Relaxed structures: Ca4MgAg

In Ca4MgAg, every Ca atom was replaced by Sc, Sr or Y. Each began in the structure of Ca4MgAg, and the atoms and the lattice relaxed within its symmetry.

Ca4MgAg (P4/mmm), relaxed in PBEsol (our DFT code):
{"group": "P4/mmm", "cell": {"a": 3.728, "c": 13.615}, "sites": [["Ag", "1d", 0.5, 0.5, 0.5], ["Ca", "2g", 0, 0, 0.3715], ["Ca", "2h", 0.5, 0.5, 0.1584], ["Mg", "1a", 0, 0, 0]]}

Ca4MgAg (P4/mmm), relaxed in AM05 (VASP):
{"group": "P4/mmm", "cell": {"a": 3.749, "c": 13.666}, "sites": [["Ag", "1d", 0.5, 0.5, 0.5], ["Ca", "2g", 0, 0, 0.3706], ["Ca", "2h", 0.5, 0.5, 0.1577], ["Mg", "1a", 0, 0, 0]]}

Ca4MgAg (P4/mmm), relaxed in r2SCAN+SOC (our DFT code):
{"group": "P4/mmm", "cell": {"a": 3.779, "c": 13.853}, "sites": [["Ag", "1d", 0.5, 0.5, 0.5], ["Ca", "2g", 0, 0, 0.3719], ["Ca", "2h", 0.5, 0.5, 0.1567], ["Mg", "1a", 0, 0, 0]]}

Ca4MgAg (P4/mmm), relaxed in LDA (SIESTA):
{"group": "P4/mmm", "cell": {"a": 3.666, "c": 13.163}, "sites": [["Ag", "1d", 0.5, 0.5, 0.5], ["Ca", "2g", 0, 0, 0.37], ["Ca", "2h", 0.5, 0.5, 0.1582], ["Mg", "1a", 0, 0, 0]]}

Sc4MgAg (P4/mmm), relaxed in AM05 (VASP):
{"group": "P4/mmm", "cell": {"a": 3.247, "c": 12.697}, "sites": [["Ag", "1d", 0.5, 0.5, 0.5], ["Mg", "1a", 0, 0, 0], ["Sc", "2g", 0, 0, 0.3546], ["Sc", "2h", 0.5, 0.5, 0.1752]]}

Sc4MgAg (P4/mmm), relaxed in r2SCAN+SOC (our DFT code):
{"group": "P4/mmm", "cell": {"a": 3.278, "c": 12.842}, "sites": [["Ag", "1d", 0.5, 0.5, 0.5], ["Mg", "1a", 0, 0, 0], ["Sc", "2g", 0, 0, 0.3561], ["Sc", "2h", 0.5, 0.5, 0.1739]]}

Sc4MgAg (P4/mmm), relaxed in LDA (SIESTA) (doubtful: it relaxed to a cell whose proportions differ from the given one's by over 8%):
{"group": "P4/mmm", "cell": {"a": 3.275, "c": 11.839}, "sites": [["Ag", "1d", 0.5, 0.5, 0.5], ["Mg", "1a", 0, 0, 0], ["Sc", "2g", 0, 0, 0.3549], ["Sc", "2h", 0.5, 0.5, 0.1774]]}

Sr4MgAg (P4/mmm), relaxed in PBEsol (our DFT code):
{"group": "P4/mmm", "cell": {"a": 3.974, "c": 14.486}, "sites": [["Ag", "1d", 0.5, 0.5, 0.5], ["Mg", "1a", 0, 0, 0], ["Sr", "2g", 0, 0, 0.3728], ["Sr", "2h", 0.5, 0.5, 0.1503]]}

Sr4MgAg (P4/mmm), relaxed in AM05 (VASP):
{"group": "P4/mmm", "cell": {"a": 4.002, "c": 14.579}, "sites": [["Ag", "1d", 0.5, 0.5, 0.5], ["Mg", "1a", 0, 0, 0], ["Sr", "2g", 0, 0, 0.372], ["Sr", "2h", 0.5, 0.5, 0.1498]]}

Sr4MgAg (P4/mmm), relaxed in r2SCAN+SOC (our DFT code):
{"group": "P4/mmm", "cell": {"a": 4.041, "c": 14.857}, "sites": [["Ag", "1d", 0.5, 0.5, 0.5], ["Mg", "1a", 0, 0, 0], ["Sr", "2g", 0, 0, 0.3737], ["Sr", "2h", 0.5, 0.5, 0.1482]]}

Sr4MgAg (P4/mmm), relaxed in LDA (SIESTA):
{"group": "P4/mmm", "cell": {"a": 3.899, "c": 13.853}, "sites": [["Ag", "1d", 0.5, 0.5, 0.5], ["Mg", "1a", 0, 0, 0], ["Sr", "2g", 0, 0, 0.3712], ["Sr", "2h", 0.5, 0.5, 0.1526]]}

Y4MgAg (P4/mmm), relaxed in PBEsol (our DFT code):
{"group": "P4/mmm", "cell": {"a": 3.616, "c": 12.381}, "sites": [["Ag", "1d", 0.5, 0.5, 0.5], ["Mg", "1a", 0, 0, 0], ["Y", "2g", 0, 0, 0.3571], ["Y", "2h", 0.5, 0.5, 0.1608]]}

Y4MgAg (P4/mmm), relaxed in AM05 (VASP):
{"group": "P4/mmm", "cell": {"a": 3.622, "c": 12.431}, "sites": [["Ag", "1d", 0.5, 0.5, 0.5], ["Mg", "1a", 0, 0, 0], ["Y", "2g", 0, 0, 0.3571], ["Y", "2h", 0.5, 0.5, 0.1606]]}

Y4MgAg (P4/mmm), relaxed in r2SCAN+SOC (our DFT code):
{"group": "P4/mmm", "cell": {"a": 3.661, "c": 12.775}, "sites": [["Ag", "1d", 0.5, 0.5, 0.5], ["Mg", "1a", 0, 0, 0], ["Y", "2g", 0, 0, 0.3591], ["Y", "2h", 0.5, 0.5, 0.1571]]}

Y4MgAg (P4/mmm), relaxed in LDA (SIESTA):
{"group": "P4/mmm", "cell": {"a": 3.546, "c": 12.343}, "sites": [["Ag", "1d", 0.5, 0.5, 0.5], ["Mg", "1a", 0, 0, 0], ["Y", "2g", 0, 0, 0.3577], ["Y", "2h", 0.5, 0.5, 0.1646]]}

Sr4MgAg (P4/mmm), held on the lattice of Ca4MgAg, relaxed in r2SCAN (our DFT code):
{"group": "P4/mmm", "cell": {"a": 3.78, "c": 13.85}, "sites": [["Ag", "1d", 0.5, 0.5, 0.5], ["Mg", "1a", 0, 0, 0], ["Sr", "2g", 0, 0, 0.3698], ["Sr", "2h", 0.5, 0.5, 0.1512]]}

Sr4MgAg (P4/mmm), held on the lattice of Ca4MgAg, relaxed in PBEsol (our DFT code):
{"group": "P4/mmm", "cell": {"a": 3.728, "c": 13.614}, "sites": [["Ag", "1d", 0.5, 0.5, 0.5], ["Mg", "1a", 0, 0, 0], ["Sr", "2g", 0, 0, 0.369], ["Sr", "2h", 0.5, 0.5, 0.1533]]}

Sr4MgAg (P4/mmm), held on the lattice of Ca4MgAg, relaxed in AM05 (VASP):
{"group": "P4/mmm", "cell": {"a": 3.749, "c": 13.666}, "sites": [["Ag", "1d", 0.5, 0.5, 0.5], ["Mg", "1a", 0, 0, 0], ["Sr", "2g", 0, 0, 0.3686], ["Sr", "2h", 0.5, 0.5, 0.153]]}

Sr4MgAg (P4/mmm), held on the lattice of Ca4MgAg, relaxed in r2SCAN+SOC (our DFT code):
{"group": "P4/mmm", "cell": {"a": 3.779, "c": 13.85}, "sites": [["Ag", "1d", 0.5, 0.5, 0.5], ["Mg", "1a", 0, 0, 0], ["Sr", "2g", 0, 0, 0.3698], ["Sr", "2h", 0.5, 0.5, 0.1512]]}

Sr4MgAg (P4/mmm), held on the lattice of Ca4MgAg, relaxed in LDA (SIESTA):
{"group": "P4/mmm", "cell": {"a": 3.666, "c": 13.163}, "sites": [["Ag", "1d", 0.5, 0.5, 0.5], ["Mg", "1a", 0, 0, 0], ["Sr", "2g", 0, 0, 0.3675], ["Sr", "2h", 0.5, 0.5, 0.1545]]}
